Relaxed structures: RhAl3

In RhAl3, every Rh atom was replaced by Li, Cu or Ag. Each began in the structure of RhAl3, and the atoms and the lattice relaxed within its symmetry.

RhAl3 (Pm-3m), relaxed in PBEsol (VASP):
{"group": "Pm-3m", "cell": {"a": 3.843}, "sites": [["Al", "3c", 0, 0.5, 0.5], ["Rh", "1a", 0, 0, 0]]}

LiAl3 (Pm-3m), held on the lattice of RhAl3, relaxed in PBEsol (VASP):
{"group": "Pm-3m", "cell": {"a": 3.843}, "sites": [["Al", "3c", 0, 0.5, 0.5], ["Li", "1a", 0, 0, 0]]}

LiAl3 (Pm-3m), held on the lattice of RhAl3, relaxed in PBE (Quantum ESPRESSO):
{"group": "Pm-3m", "cell": {"a": 3.875}, "sites": [["Al", "3c", 0, 0.5, 0.5], ["Li", "1a", 0, 0, 0]]}
